Relaxed structures: K4HgP2

Biaxial strain was applied to K4HgP2 in the (11-20) plane. Positive strain is tensile. The atoms and the rest of the lattice relaxed, so that the only stress is the imposed one.

K4HgP2 (R-3m), relaxed in LDA (CP2K):
{"group": "R-3m", "cell": {"a": 5.499, "c": 26.483}, "sites": [["Hg", "3a", 0, 0, 0], ["K", "6c", 0, 0, 0.2075], ["K", "6c", 0, 0, 0.3893], ["P", "6c", 0, 0, 0.0895]]}

K4HgP2 (R-3m), -0.5% biaxial strain in the (11-20) plane, relaxed in r2SCAN (VASP):
{"group": "C2/m", "cell": {"a": 9.744, "b": 5.671, "c": 9.567, "beta": 109.85}, "sites": [["Hg", "2a", 0, 0, 0], ["K", "4i", 0.1097, 0.5, 0.8301], ["K", "4i", 0.2076, 0, 0.622], ["P", "4i", 0.0886, 0, 0.2658]]}

K4HgP2 (R-3m), -0.5% biaxial strain in the (11-20) plane, relaxed in PBEsol (VASP):
{"group": "C2/m", "cell": {"a": 9.667, "b": 5.626, "c": 9.485, "beta": 109.86}, "sites": [["Hg", "2a", 0, 0, 0], ["K", "4i", 0.1091, 0.5, 0.8281], ["K", "4i", 0.2077, 0, 0.6227], ["P", "4i", 0.0891, 0, 0.2674]]}

K4HgP2 (R-3m), -0.5% biaxial strain in the (11-20) plane, relaxed in LDA (CP2K):
{"group": "C2/m", "cell": {"a": 9.477, "b": 5.516, "c": 9.334, "beta": 109.78}, "sites": [["Hg", "2a", 0, 0, 0], ["K", "4i", 0.1101, 0.5, 0.8315], ["K", "4i", 0.2081, 0, 0.6234], ["P", "4i", 0.0899, 0, 0.2694]]}

K4HgP2 (R-3m), +0.5% biaxial strain in the (11-20) plane, relaxed in r2SCAN (VASP):
{"group": "C2/m", "cell": {"a": 9.842, "b": 5.637, "c": 9.663, "beta": 109.85}, "sites": [["Hg", "2a", 0, 0, 0], ["K", "4i", 0.1108, 0.5, 0.8314], ["K", "4i", 0.2068, 0, 0.6208], ["P", "4i", 0.088, 0, 0.2639]]}

K4HgP2 (R-3m), +0.5% biaxial strain in the (11-20) plane, relaxed in PBEsol (VASP):
{"group": "C2/m", "cell": {"a": 9.764, "b": 5.593, "c": 9.58, "beta": 109.86}, "sites": [["Hg", "2a", 0, 0, 0], ["K", "4i", 0.11, 0.5, 0.8293], ["K", "4i", 0.207, 0, 0.6215], ["P", "4i", 0.0885, 0, 0.2654]]}

K4HgP2 (R-3m), +0.5% biaxial strain in the (11-20) plane, relaxed in LDA (CP2K):
{"group": "C2/m", "cell": {"a": 9.572, "b": 5.482, "c": 9.428, "beta": 109.78}, "sites": [["Hg", "2a", 0, 0, 0], ["K", "4i", 0.1112, 0.5, 0.8328], ["K", "4i", 0.2071, 0, 0.6219], ["P", "4i", 0.0892, 0, 0.2675]]}

K4HgP2 (R-3m), +1% biaxial strain in the (11-20) plane, relaxed in r2SCAN (VASP):
{"group": "C2/m", "cell": {"a": 9.891, "b": 5.621, "c": 9.711, "beta": 109.85}, "sites": [["Hg", "2a", 0, 0, 0], ["K", "4i", 0.1112, 0.5, 0.832], ["K", "4i", 0.2064, 0, 0.6204], ["P", "4i", 0.0878, 0, 0.2629]]}

K4HgP2 (R-3m), +1% biaxial strain in the (11-20) plane, relaxed in PBEsol (VASP):
{"group": "C2/m", "cell": {"a": 9.813, "b": 5.576, "c": 9.628, "beta": 109.86}, "sites": [["Hg", "2a", 0, 0, 0], ["K", "4i", 0.1104, 0.5, 0.8299], ["K", "4i", 0.2067, 0, 0.6211], ["P", "4i", 0.0883, 0, 0.2645]]}

K4HgP2 (R-3m), +1% biaxial strain in the (11-20) plane, relaxed in LDA (CP2K):
{"group": "C2/m", "cell": {"a": 9.62, "b": 5.465, "c": 9.475, "beta": 109.78}, "sites": [["Hg", "2a", 0, 0, 0], ["K", "4i", 0.1117, 0.5, 0.8334], ["K", "4i", 0.2066, 0, 0.6213], ["P", "4i", 0.0889, 0, 0.2665]]}

K4HgP2 (R-3m), +1% biaxial strain in the (11-20) plane, other dimensions held, relaxed in r2SCAN (VASP):
{"group": "C2/m", "cell": {"a": 9.891, "b": 5.654, "c": 9.711, "beta": 109.85}, "sites": [["Hg", "2a", 0, 0, 0], ["K", "4i", 0.1109, 0.5, 0.8319], ["K", "4i", 0.2066, 0, 0.6206], ["P", "4i", 0.0877, 0, 0.2629]]}

K4HgP2 (R-3m), +1% biaxial strain in the (11-20) plane, other dimensions held, relaxed in PBEsol (VASP):
{"group": "C2/m", "cell": {"a": 9.813, "b": 5.609, "c": 9.628, "beta": 109.86}, "sites": [["Hg", "2a", 0, 0, 0], ["K", "4i", 0.1101, 0.5, 0.8296], ["K", "4i", 0.2069, 0, 0.6212], ["P", "4i", 0.0883, 0, 0.2645]]}

K4HgP2 (R-3m), +1% biaxial strain in the (11-20) plane, other dimensions held, relaxed in LDA (CP2K):
{"group": "C2/m", "cell": {"a": 9.62, "b": 5.499, "c": 9.475, "beta": 109.78}, "sites": [["Hg", "2a", 0, 0, 0], ["K", "4i", 0.1113, 0.5, 0.833], ["K", "4i", 0.2069, 0, 0.6216], ["P", "4i", 0.0889, 0, 0.2666]]}
